Relaxed structures: AgNaO

In AgNaO at 2.5 GPa, every Na atom was replaced by Li, Au or Hg. Each began in the structure of AgNaO, and the atoms and the lattice relaxed at 2.5 GPa within its symmetry.

AgLiO (P4/mmm), at 2.5 GPa, relaxed in PBEsol (VASP):
{"group": "P4/mmm", "cell": {"a": 2.878, "c": 4.117}, "sites": [["Ag", "1b", 0, 0, 0.5], ["Li", "1c", 0.5, 0.5, 0], ["O", "1a", 0, 0, 0]]}

AgAuO (P4/mmm), at 2.5 GPa, relaxed in PBEsol (VASP):
{"group": "P4/mmm", "cell": {"a": 3.247, "c": 4.323}, "sites": [["Ag", "1b", 0, 0, 0.5], ["Au", "1c", 0.5, 0.5, 0], ["O", "1a", 0, 0, 0]]}

AgHgO (P4/mmm), at 2.5 GPa, relaxed in PBEsol (VASP):
{"group": "P4/mmm", "cell": {"a": 3.456, "c": 4.243}, "sites": [["Ag", "1b", 0, 0, 0.5], ["Hg", "1c", 0.5, 0.5, 0], ["O", "1a", 0, 0, 0]]}
